Computed properties of Ba4SrCaO6 (C2/m)

This crystal was derived from Ba2SrO3 (Immm) by rearranging the Sr and Ba atoms into a pattern of space group Imm2, then replacing 50% of the Sr by Ca in an ordered pattern.

How was it computed?
VASP relaxed the cell in r2SCAN, with PBE PAW potentials (O, Ca_sv, Sr_sv, Ba_sv_GW), a 520 eV cutoff, Gaussian smearing of 0.02 eV. That geometry also served for the hybrid HSE06 (Quantum ESPRESSO). A copy was also relaxed with PBEsol (VASP).

Computing times, on virtual CPUs of a shared AMD EPYC server
Method | k-points | One run
r2SCAN (VASP) | 4×5×5 | not given
PBEsol (VASP) | 4×5×5 | not given
TPSS (VASP) | 4×5×5 | not given
SCAN+rVV10 (VASP) | 4×5×5 | not given
HSE06 (Quantum ESPRESSO) | 3×3×3 | 33 min on 16 CPUs
RS-DDH (VASP) | 3×3×3 | not given
One run is the wall time to compute the 12-atom cell from scratch, at fixed geometry with those k-points, plus any analysis of its bands, orbitals and charges, which differs between methods. One run of RS-DDH (VASP) leaves out the run for its permittivity.

The HSE06 k-mesh misses a band edge, which was reached by a step of 0.28 eV along the r2SCAN bands.

What does the calculation predict?
Property | r2SCAN | HSE06 | PBEsol
Band gap (eV) | 2.52 | 3.44 | 1.97
Formation energy (eV/atom) | −2.861 | n/a | −2.695
Volume per atom (Å³) | 19.31 | n/a | 18.81
Bulk modulus (GPa) | 81 | n/a | 81

In r2SCAN the gap is direct in this ordered cell; the valence edge is mainly O p; the conduction edge is mainly Ba d.

What is known of its stability?
At 0 K, PBEsol finds it unstable, with imaginary vibration at the zone centre (down to 27i cm⁻¹), though local-orbital LDA in the program SIESTA finds no imaginary vibration at the zone centre.

Where are the atoms?
The crystal is monoclinic (C2/m). Its primitive cell in fractional coordinates:
a, b, c = 6.549, 6.556, 6.613 Å; α, β, γ = 119.71°, 80.25°, 109.98°
O 0.243 0.7594 0.0359
O 0.757 0.2766 0.0359
O 0.243 0.0568 0.6308
O 0.757 0.574 0.6308
O 0.2478 0.4236 0.3333
O 0.7522 0.9098 0.3333
Ba 0.5 0.5028 0.0055
Ba 0 0.0005 0.0011
Ba 0.5 0.8306 0.6612
Ba 0 0.3328 0.6656
Ca 0 0.6667 0.3333
Sr 0.5 0.1667 0.3333